Computed properties of FeCo2Ir2ZnGa2 (P4/mmm)

FeCo2Ir2ZnGa2 was modelled from FeIr4ZnGa2 (P4/mmm) by making a 2 + 2 superlattice of Ir and Co (001) planes.

VASP relaxed the cell in PBEsol, with PBE PAW potentials (Fe, Co, Zn, Ga_d, Ir), a 450 eV cutoff, Gaussian smearing of 0.1 eV. That geometry also served for the hybrid HISS (our DFT code).

Computing times, on virtual CPUs of a shared AMD EPYC server
Method | k-points | One run
PBEsol (VASP) | 7×7×3 | not given
r2SCAN (our DFT code) | 7×7×3 | 1.9 min on 1 CPU
HISS (our DFT code) | 7×7×3 | 88 s on 16 CPUs
PBEsol+DMFT (w2dynamics) | 8×8×4 | not given
One run is the wall time to compute the 16-atom cell from scratch, at fixed geometry with those k-points, plus any analysis of its bands, orbitals and charges, which differs between methods. DMFT's k-points and times are for primitive cells, which can have fewer atoms, and one run covers its bands and all the iterations of its loop.

In a related crystal, the magnetocrystalline anisotropy (positive for an easy axis) still moved with levels on about a quarter more k-points along each axis than its usual fine mesh. The anisotropy is the energy with the spins across an axis, as a mean over such directions, less that with them along it. Here that axis is the crystal's main axis of symmetry. It is the spin-orbit part alone, with no dipolar or shape energy, for a perfectly ordered crystal at 0 K, from the magnetic force theorem on a finer k-mesh than the one listed (in the first method, 16×16×6). In tests on 17 metals, PBEsol gave the measured sign for 16, but came within a factor of two for only 10. HISS tends to make a metal's bands too wide and its moments too large, so a GGA is often nearer to measurement. HISS is a doubly range-separated hybrid on PBE, with exact exchange only at middle range. Bulk FeCo2Ir2ZnGa2 (2 + 2 superlattice) was computed with parallel spins. At its relaxed geometry under PBEsol, the lower of two antiparallel starts ends within 15 meV per magnetic atom, so the true order is left open.

Property | PBEsol | HISS
Formation energy (eV/atom) | −0.254 | n/a
Spin moment per atom (μB) | 0.59 | 0.81
Volume per atom (Å³) | 12.40 | n/a
Magnetocrystalline anisotropy (positive for an easy axis), in meV/atom | −0.206 | n/a

It has no band gap in PBEsol, and the states at the Fermi level are mainly Co d and Ir d. It has none in HISS either. Dynamical mean-field theory (PBEsol+DMFT in w2dynamics; U = 7.3 eV and J = 0.88 eV on Co d; U = 6.6 eV and J = 0.82 eV on Fe d) describes the paramagnet at 600 K. Such results depend on U and J. The paramagnet is a bad metal, in which d electrons of Fe scatter too strongly to form quasiparticles, so it has no mass enhancement. It has unscreened d moments of up to 2.7 μB.

At 0 K, PBEsol in our DFT code finds no imaginary vibration at the zone centre.

The crystal is tetragonal (P4/mmm). Its primitive cell in fractional coordinates:
a, b, c = 4.135, 4.135, 11.606 Å; α, β, γ = 90°, 90°, 90°
Fe 0 0 0.021
Fe 0 0 0.479
Zn 0.5 0.5 0.25
Zn 0.5 0.5 0.75
Ga 0 0 0.25
Ga 0 0 0.75
Ga 0.5 0.5 0.0161
Ga 0.5 0.5 0.4839
Co 0 0.5 0.1312
Co 0 0.5 0.3688
Co 0.5 0 0.1312
Co 0.5 0 0.3688
Ir 0 0.5 0.614
Ir 0 0.5 0.886
Ir 0.5 0 0.614
Ir 0.5 0 0.886